Relaxed structures: Mg2SiO4

In Mg2SiO4, one Si atom in 6 was replaced by Mn or Te. All runs used one cell of 42 atoms, in which the atoms and the lattice relaxed.

Mg2SiO4 (P-3m1), relaxed in AM05 (SIESTA):
{"group": "P-3m1", "cell": {"a": 5.984, "c": 4.807}, "sites": [["Mg", "1a", 0, 0, 0], ["Mg", "3f", 0, 0.5, 0.5], ["O", "2d", "1/3", "2/3", 0.7334], ["O", "6i", 0.1879, 0.3759, 0.2239], ["Si", "2d", "1/3", "2/3", 0.0727]]}

Mn substituting for Si in Mg2SiO4 (P-3m1), 1 in 6, spin-polarized, relaxed in HSE06 (our DFT code):
{"group": "R3", "cell": {"a": 10.294, "c": 14.479}, "sites": [["Mg", "9b", 0.0015, 0.834, 0.163], ["Mg", "9b", 0.0049, 0.3337, 0.6655], ["Mg", "9b", 0.1656, 0.6668, 0.5001], ["Mg", "9b", 0.1665, 0.1652, 0.5035], ["Mn", "3a", 0, 0, 0.3546], ["O", "3a", 0, 0, 0.2309], ["O", "3a", 0, 0, 0.5819], ["O", "3a", 0, 0, 0.9098], ["O", "9b", 0.0003, 0.1478, 0.4166], ["O", "9b", 0.0003, 0.5253, 0.2597], ["O", "9b", 0.0008, 0.1453, 0.742], ["O", "9b", 0.0023, 0.6671, 0.0878], ["O", "9b", 0.0027, 0.5217, 0.927], ["O", "9b", 0.1457, 0.0007, 0.0695], ["O", "9b", 0.1471, 0.8106, 0.9253], ["Si", "3a", 0, 0, 0.0215], ["Si", "3a", 0, 0, 0.6931], ["Si", "9b", 0.0034, 0.667, 0.976]]}

Mn substituting for Si in Mg2SiO4 (P-3m1), 1 in 6, spin-polarized, relaxed in PBEsol (our DFT code):
{"group": "R3", "cell": {"a": 10.293, "c": 14.511}, "sites": [["Mg", "9b", 0.0015, 0.8336, 0.1631], ["Mg", "9b", 0.0036, 0.3334, 0.6655], ["Mg", "9b", 0.1657, 0.6669, 0.5001], ["Mg", "9b", 0.1663, 0.1653, 0.5031], ["Mn", "3a", 0, 0, 0.3543], ["O", "3a", 0, 0, 0.2316], ["O", "3a", 0, 0, 0.5809], ["O", "3a", 0, 0, 0.9094], ["O", "9b", 0.0002, 0.1491, 0.4162], ["O", "9b", 0.0002, 0.5242, 0.2598], ["O", "9b", 0.0007, 0.1462, 0.7419], ["O", "9b", 0.0023, 0.6668, 0.0884], ["O", "9b", 0.0026, 0.5207, 0.9268], ["O", "9b", 0.1465, 0.0005, 0.0701], ["O", "9b", 0.148, 0.8117, 0.9252], ["Si", "3a", 0, 0, 0.0215], ["Si", "3a", 0, 0, 0.6926], ["Si", "9b", 0.0034, 0.6669, 0.9762]]}

Mn substituting for Si in Mg2SiO4 (P-3m1), 1 in 6, spin-polarized, relaxed in r2SCAN (our DFT code):
{"group": "R3", "cell": {"a": 10.279, "c": 14.482}, "sites": [["Mg", "9b", 0.0015, 0.8337, 0.4962], ["Mg", "9b", 0.0039, 0.3335, 0.999], ["Mg", "9b", 0.1656, 0.6669, 0.8335], ["Mg", "9b", 0.1664, 0.1653, 0.8367], ["Mn", "3a", 0, 0, 0.6877], ["O", "3a", 0, 0, 0.2432], ["O", "3a", 0, 0, 0.5644], ["O", "3a", 0, 0, 0.915], ["O", "9b", 0.0002, 0.1491, 0.7501], ["O", "9b", 0.0002, 0.5249, 0.593], ["O", "9b", 0.0007, 0.1457, 0.0753], ["O", "9b", 0.0023, 0.6669, 0.4212], ["O", "9b", 0.0028, 0.5213, 0.2602], ["O", "9b", 0.146, 0.0006, 0.4032], ["O", "9b", 0.1476, 0.811, 0.2585], ["Si", "3a", 0, 0, 0.0262], ["Si", "3a", 0, 0, 0.3549], ["Si", "9b", 0.0035, 0.6669, 0.3093]]}

Mn substituting for Si in Mg2SiO4 (P-3m1), 1 in 6, spin-polarized, relaxed in SOGGA (VASP):
{"group": "R3", "cell": {"a": 10.263, "c": 14.501}, "sites": [["Mg", "9b", 0.0014, 0.8335, 0.1631], ["Mg", "9b", 0.0034, 0.3334, 0.6655], ["Mg", "9b", 0.1658, 0.667, 0.5002], ["Mg", "9b", 0.1662, 0.1653, 0.5031], ["Mn", "3a", 0, 0, 0.3541], ["O", "3a", 0, 0, 0.2314], ["O", "3a", 0, 0, 0.5806], ["O", "3a", 0, 0, 0.9092], ["O", "9b", 0, 0.669, 0.4221], ["O", "9b", 0.0002, 0.1496, 0.4162], ["O", "9b", 0.0002, 0.5236, 0.2597], ["O", "9b", 0.0006, 0.1468, 0.742], ["O", "9b", 0.0026, 0.5202, 0.9267], ["O", "9b", 0.1471, 0.0005, 0.0702], ["O", "9b", 0.1486, 0.8123, 0.9251], ["Si", "3a", 0, 0, 0.0215], ["Si", "3a", 0, 0, 0.6924], ["Si", "9b", 0.0034, 0.6669, 0.9763]]}

Mn substituting for Si in Mg2SiO4 (P-3m1), 1 in 6, spin-polarized, relaxed in r2SCAN+rVV10 (our DFT code):
{"group": "R3", "cell": {"a": 10.241, "c": 14.463}, "sites": [["Mg", "9b", 0.0015, 0.8336, 0.1629], ["Mg", "9b", 0.0036, 0.3334, 0.6657], ["Mg", "9b", 0.1657, 0.6669, 0.5001], ["Mg", "9b", 0.1664, 0.1653, 0.5033], ["Mn", "3a", 0, 0, 0.3542], ["O", "3a", 0, 0, 0.231], ["O", "3a", 0, 0, 0.5814], ["O", "3a", 0, 0, 0.9097], ["O", "9b", 0.0002, 0.1496, 0.4167], ["O", "9b", 0.0002, 0.5244, 0.2597], ["O", "9b", 0.0007, 0.1461, 0.742], ["O", "9b", 0.0023, 0.6668, 0.088], ["O", "9b", 0.0029, 0.5208, 0.9268], ["O", "9b", 0.1465, 0.0006, 0.0699], ["O", "9b", 0.1481, 0.8115, 0.9252], ["Si", "3a", 0, 0, 0.0215], ["Si", "3a", 0, 0, 0.6928], ["Si", "9b", 0.0035, 0.6669, 0.9761]]}

Mn substituting for Si in Mg2SiO4 (P-3m1), 1 in 6, spin-polarized, relaxed in HISS (our DFT code):
{"group": "R3", "cell": {"a": 10.254, "c": 14.434}, "sites": [["Mg", "9b", 0.0015, 0.834, 0.1629], ["Mg", "9b", 0.0046, 0.3337, 0.6656], ["Mg", "9b", 0.1655, 0.6668, 0.5001], ["Mg", "9b", 0.1666, 0.1652, 0.5036], ["Mn", "3a", 0, 0, 0.3543], ["O", "3a", 0, 0, 0.2306], ["O", "3a", 0, 0, 0.582], ["O", "3a", 0, 0, 0.9099], ["O", "9b", 0.0003, 0.1473, 0.4163], ["O", "9b", 0.0003, 0.5257, 0.2599], ["O", "9b", 0.0008, 0.1449, 0.7418], ["O", "9b", 0.0023, 0.6671, 0.0877], ["O", "9b", 0.0027, 0.522, 0.9273], ["O", "9b", 0.1454, 0.0007, 0.0692], ["O", "9b", 0.1467, 0.8102, 0.9256], ["Si", "3a", 0, 0, 0.0213], ["Si", "3a", 0, 0, 0.6929], ["Si", "9b", 0.0034, 0.6669, 0.9762]]}

Mn substituting for Si in Mg2SiO4 (P-3m1), 1 in 6, spin-polarized, relaxed in AM05 (SIESTA):
{"group": "R3", "cell": {"a": 10.36, "c": 14.567}, "sites": [["Mg", "9b", 0.0014, 0.8337, 0.163], ["Mg", "9b", 0.0034, 0.3334, 0.6657], ["Mg", "9b", 0.1657, 0.6669, 0.5002], ["Mg", "9b", 0.1664, 0.1653, 0.5034], ["Mn", "3a", 0, 0, 0.3544], ["O", "3a", 0, 0, 0.2319], ["O", "3a", 0, 0, 0.581], ["O", "3a", 0, 0, 0.9095], ["O", "9b", 0.0001, 0.5244, 0.2596], ["O", "9b", 0.0002, 0.1486, 0.4162], ["O", "9b", 0.0006, 0.146, 0.7423], ["O", "9b", 0.0025, 0.6668, 0.0884], ["O", "9b", 0.003, 0.521, 0.9264], ["O", "9b", 0.1464, 0.0005, 0.0703], ["O", "9b", 0.1481, 0.8116, 0.9248], ["Si", "3a", 0, 0, 0.0216], ["Si", "3a", 0, 0, 0.6928], ["Si", "9b", 0.0037, 0.6671, 0.976]]}

Te substituting for Si in Mg2SiO4 (P-3m1), 1 in 6, relaxed in HSE06 (our DFT code):
42
Lattice="5.9879 -0.0508 -4.8027 -3.027 -5.106 -4.8961 -3.1393 5.1986 -4.9253" pbc="T T T"
Mg 1.344 2.62 -11.97
O -0.17 -1.857 -10.86
O -1.942 1.063 -10.88
O 1.487 0.972 -10.759
Mg -0.315 0.118 -9.91
Mg 2.852 5.034 -9.634
Si -3.146 -1.651 -9.501
Si -0.161 3.45 -9.344
O -4.462 -0.911 -8.838
O -1.858 -0.877 -8.812
O 1.879 -1.058 -8.605
O -0.192 1.953 -8.65
O 1.146 4.169 -8.637
O -0.083 -3.332 -8.469
O -3.206 1.824 -8.543
O 2.843 1.664 -8.418
O 2.978 -3.457 -8.312
Mg -3.241 0.1 -7.463
Mg -1.604 -2.473 -7.449
Mg 4.344 2.54 -7.376
Mg -0.047 -5.101 -7.305
Mg 1.475 -2.562 -7.271
Mg 1.348 2.532 -7.288
Mg -1.677 2.592 -7.308
Mg 3.007 -0.015 -7.172
O -3.242 -1.613 -6.557
O -0.141 3.441 -6.224
O -1.367 -4.093 -6.002
O -0.02 -1.868 -5.967
O 2.952 -1.728 -6.03
O -1.929 0.933 -6.004
O 1.662 0.977 -5.899
O 4.242 1.057 -5.868
O -3.133 3.194 -5.927
Si -0.082 -3.362 -5.249
Si -3.167 1.687 -5.238
Si 2.934 1.786 -5.199
Te -2.632 -1.832 -4.673
Mg 0.114 0.029 -4.707
O -0.083 1.965 -3.903
O 1.707 -0.975 -3.705
O -1.454 -0.783 -3.392

Te substituting for Si in Mg2SiO4 (P-3m1), 1 in 6, relaxed in PBEsol (our DFT code):
42
Lattice="5.9688 -0.0213 -4.8428 -3.0185 -5.1309 -4.9068 -3.079 5.1931 -4.9355" pbc="T T T"
Mg 1.381 2.62 -12.027
O -0.122 -1.867 -10.906
O -1.877 1.049 -10.907
O 1.543 0.965 -10.811
Mg -0.225 0.091 -9.919
Mg 2.865 5.083 -9.697
Si -3.103 -1.658 -9.539
Si -0.121 3.459 -9.389
O -4.424 -0.915 -8.868
O -1.803 -0.886 -8.844
O -0.144 1.951 -8.688
O 1.194 4.185 -8.677
O 1.812 -1.033 -8.638
O -3.148 1.816 -8.552
O -0.063 -3.353 -8.494
O 2.876 1.675 -8.455
O 2.964 -3.476 -8.319
Mg -1.577 -2.488 -7.477
Mg -3.184 0.092 -7.495
Mg -0.049 -5.11 -7.337
Mg 1.467 -2.563 -7.29
Mg -1.629 2.602 -7.34
Mg 1.386 2.553 -7.327
Mg 2.999 -0.001 -7.217
O -3.191 -1.619 -6.602
O -0.101 3.458 -6.262
O 2.935 -1.712 -6.076
O -1.383 -4.104 -6.016
O -0.049 -1.868 -5.982
O -1.833 0.911 -6.005
O 1.678 0.988 -5.94
O 4.282 1.06 -5.892
O -3.072 3.183 -5.945
Si -0.085 -3.375 -5.258
Si -3.092 1.669 -5.245
Si 2.957 1.794 -5.224
Mg 0.073 0.049 -4.773
Te -2.655 -1.86 -4.683
O -0.058 1.971 -3.926
O 1.678 -0.957 -3.736
O -1.448 -0.794 -3.413
Mg -1.606 2.591 -2.585

Te substituting for Si in Mg2SiO4 (P-3m1), 1 in 6, relaxed in r2SCAN (our DFT code):
42
Lattice="5.9678 -0.0283 -4.8282 -3.0142 -5.1209 -4.8947 -3.0852 5.1873 -4.9213" pbc="T T T"
Mg 1.378 2.615 -11.994
O -0.128 -1.869 -10.875
O -1.881 1.047 -10.879
O 1.54 0.967 -10.782
Mg -0.237 0.094 -9.896
Mg 2.863 5.064 -9.669
Si -3.104 -1.657 -9.508
Si -0.124 3.452 -9.359
O -4.42 -0.917 -8.843
O -1.812 -0.888 -8.815
O -0.148 1.951 -8.662
O 1.184 4.173 -8.652
O 1.828 -1.041 -8.616
O -0.064 -3.347 -8.479
O -3.15 1.811 -8.539
O 2.871 1.671 -8.439
O 2.962 -3.465 -8.301
Mg -1.578 -2.486 -7.453
Mg -3.188 0.092 -7.472
Mg -0.043 -5.105 -7.318
Mg 1.47 -2.562 -7.271
Mg 1.38 2.544 -7.306
Mg -1.632 2.595 -7.319
Mg 2.999 -0.004 -7.193
O -3.204 -1.613 -6.572
O -0.105 3.448 -6.234
O 2.941 -1.714 -6.051
O -1.365 -4.103 -6.007
O -0.032 -1.874 -5.973
O -1.848 0.918 -5.991
O 1.678 0.985 -5.922
O 4.267 1.058 -5.878
O -3.077 3.178 -5.931
Si -0.078 -3.372 -5.251
Si -3.099 1.672 -5.235
Si 2.951 1.788 -5.212
Mg 0.081 0.047 -4.752
Te -2.65 -1.851 -4.668
O -0.062 1.97 -3.909
O 1.687 -0.963 -3.725
O -1.452 -0.789 -3.397
Mg -1.613 2.59 -2.576

Te substituting for Si in Mg2SiO4 (P-3m1), 1 in 6, relaxed in SOGGA (VASP):
42
Lattice="5.9478 -0.0171 -4.841 -3.0082 -5.1195 -4.9011 -3.0606 5.1761 -4.9289" pbc="T T T"
Mg 1.384 2.612 -12.018
O -0.117 -1.859 -10.896
O -1.858 1.04 -10.893
O 1.543 0.96 -10.804
Mg -0.207 0.085 -9.903
Mg 2.859 5.076 -9.694
Si -3.087 -1.654 -9.527
Si -0.115 3.448 -9.382
O -4.409 -0.91 -8.855
O -1.784 -0.883 -8.829
O -0.135 1.938 -8.678
O 1.201 4.175 -8.669
O 1.798 -1.028 -8.636
O -0.06 -3.348 -8.481
O -3.131 1.811 -8.536
O 2.871 1.671 -8.444
O 2.952 -3.469 -8.311
Mg -1.569 -2.484 -7.467
Mg -3.167 0.091 -7.486
Mg -0.048 -5.097 -7.331
Mg 1.462 -2.556 -7.284
Mg 1.387 2.548 -7.321
Mg -1.616 2.596 -7.333
Mg 2.986 -0.001 -7.215
O -3.177 -1.616 -6.593
O -0.095 3.451 -6.258
O 2.923 -1.705 -6.077
O -1.386 -4.098 -6.012
O -0.052 -1.856 -5.98
O -1.807 0.902 -5.996
O 1.67 0.983 -5.937
O 4.279 1.053 -5.887
O -3.052 3.177 -5.938
Si -0.088 -3.366 -5.25
Si -3.071 1.662 -5.236
Si 2.951 1.788 -5.218
Mg 0.066 0.051 -4.779
Te -2.641 -1.863 -4.68
O -0.054 1.961 -3.918
O 1.664 -0.951 -3.734
O -1.443 -0.792 -3.414
Mg -1.596 2.582 -2.581

Te substituting for Si in Mg2SiO4 (P-3m1), 1 in 6, relaxed in r2SCAN+rVV10 (our DFT code):
42
Lattice="5.9415 -0.0223 -4.8276 -3.0016 -5.111 -4.8887 -3.0571 5.1623 -4.9091" pbc="T T T"
Mg 1.386 2.602 -11.979
O -0.117 -1.868 -10.863
O -1.851 1.029 -10.86
O 1.548 0.956 -10.772
Mg -0.206 0.077 -9.873
Mg 2.858 5.052 -9.667
Si -3.082 -1.658 -9.495
Si -0.112 3.434 -9.348
O -4.397 -0.918 -8.83
O -1.79 -0.891 -8.798
O 1.807 -1.032 -8.616
O -0.133 1.934 -8.649
O 1.195 4.156 -8.641
O -0.059 -3.344 -8.466
O -3.122 1.798 -8.521
O 2.867 1.662 -8.427
O 2.948 -3.453 -8.295
Mg -3.167 0.084 -7.462
Mg -1.567 -2.485 -7.44
Mg -0.044 -5.093 -7.312
Mg 1.463 -2.555 -7.264
Mg 1.385 2.536 -7.296
Mg -1.611 2.581 -7.309
Mg 2.984 -0.004 -7.187
O -3.19 -1.615 -6.561
O -0.094 3.434 -6.226
O 2.925 -1.708 -6.051
O -1.364 -4.096 -6.001
O -0.032 -1.867 -5.969
O -1.814 0.898 -5.973
O 1.673 0.979 -5.916
O 4.264 1.049 -5.868
O -3.046 3.16 -5.92
Si -0.075 -3.366 -5.245
Si -3.069 1.656 -5.222
Si 2.946 1.78 -5.204
Mg 0.07 0.048 -4.755
Te -2.637 -1.848 -4.662
O -0.056 1.96 -3.901
O 1.672 -0.957 -3.724
O -1.443 -0.785 -3.387
Mg -1.6 2.575 -2.572

Te substituting for Si in Mg2SiO4 (P-3m1), 1 in 6, relaxed in HISS (our DFT code):
42
Lattice="5.9675 -0.0562 -4.7847 -3.0205 -5.093 -4.8884 -3.1285 5.1667 -4.9004" pbc="T T T"
Mg 1.343 2.598 -11.925
O -0.178 -1.871 -10.822
O -1.933 1.035 -10.843
O 1.479 0.956 -10.72
Mg -0.313 0.096 -9.874
Mg 2.839 5.004 -9.608
Si -3.143 -1.66 -9.472
Si -0.162 3.418 -9.308
O -4.453 -0.924 -8.816
O -1.865 -0.893 -8.781
O 1.889 -1.056 -8.595
O -0.192 1.93 -8.616
O 1.138 4.134 -8.607
O -3.194 1.799 -8.515
O -0.085 -3.329 -8.443
O 2.827 1.643 -8.384
O 2.974 -3.42 -8.32
Mg -1.607 -2.478 -7.422
Mg -3.248 0.08 -7.437
Mg -0.05 -5.092 -7.289
Mg 1.472 -2.557 -7.259
Mg 1.341 2.509 -7.256
Mg 4.321 2.512 -7.348
Mg -1.671 2.559 -7.278
Mg 2.993 -0.026 -7.139
O -3.258 -1.629 -6.53
O -0.143 3.413 -6.194
O -1.355 -4.078 -5.985
O 0 -1.873 -5.954
O 2.94 -1.734 -6.01
O -1.936 0.901 -5.968
O 1.659 0.965 -5.867
O -3.117 3.16 -5.901
O 4.221 1.04 -5.837
Si -0.072 -3.356 -5.239
Si -3.163 1.665 -5.213
Si 2.924 1.77 -5.172
Te -2.61 -1.806 -4.669
Mg 0.111 0.02 -4.682
O -0.087 1.951 -3.886
O 1.704 -0.98 -3.694
O -1.453 -0.783 -3.364
